Crystal record: Hf3TiS8 (P2/m)

This crystal was modelled from Hf3ZrS8 (P2/m; itself made from HfS2 by substitution) by replacing Zr by Ti.

Structure relaxed by PBE+D3(BJ) in the program VASP. Also run on that structure: GLLB-SC (GPAW). Relaxed separately: the machine-learned potential SevenNet-l3i5+D3(BJ).

Computing times, on virtual CPUs of a shared server
Method | k-points | One run
PBE+D3(BJ) (VASP) | 3×7×3 | not given
GLLB-SC (GPAW) | 3×7×3 | 2.8 min on 2 CPUs
SevenNet-l3i5+D3(BJ) | n/a | under 1 s on 1 CPU
One run is the wall time to compute the 12-atom cell from scratch, at fixed geometry with those k-points, plus any analysis of its bands, orbitals and charges, which differs between methods.

The formation energy's elemental references include the S8 molecule.

The crystal is monoclinic (P2/m). Its primitive cell in extended XYZ format, in Å:
12
Lattice="8.3893 0 -0.1327 0 3.5484 0 -0.4707 0 8.3504" pbc="T T T"
S 2.277 1.774 3.822
S 3.413 0 6.621
S 0.011 0 5.957
S 1.787 1.774 0.261
S 6.131 1.774 7.957
S 7.907 0 2.26
S 4.506 0 1.597
S 5.642 1.774 4.396
Ti 4.195 1.774 -0.066
Hf 5.879 0 6.184
Hf 2.04 0 2.034
Hf -0.235 1.774 4.175

Hf has 6 S at 2.50 to 2.55 Å; Ti has 6 S at 2.43 to 2.45 Å.

Property | PBE+D3(BJ) | GLLB-SC | SevenNet-l3i5+D3(BJ)
Band gap (eV) | 0.37 | 1.06 | n/a
Formation energy (eV/atom) | −1.612 | n/a | −1.620
Volume per atom (Å³) | 20.70 | n/a | 20.80
Bulk modulus (GPa) | 42 | n/a | 45
Harmonic-mean hole mass (m_e) | 0.59 | 0.66 | n/a
Shear modulus (GPa) | 30 | n/a | 31

In PBE+D3(BJ) the gap is indirect; the valence edge is mainly S p; the conduction edge is mainly Ti d.

At 0 K, PBE+D3(BJ) finds no imaginary vibration at the zone centre.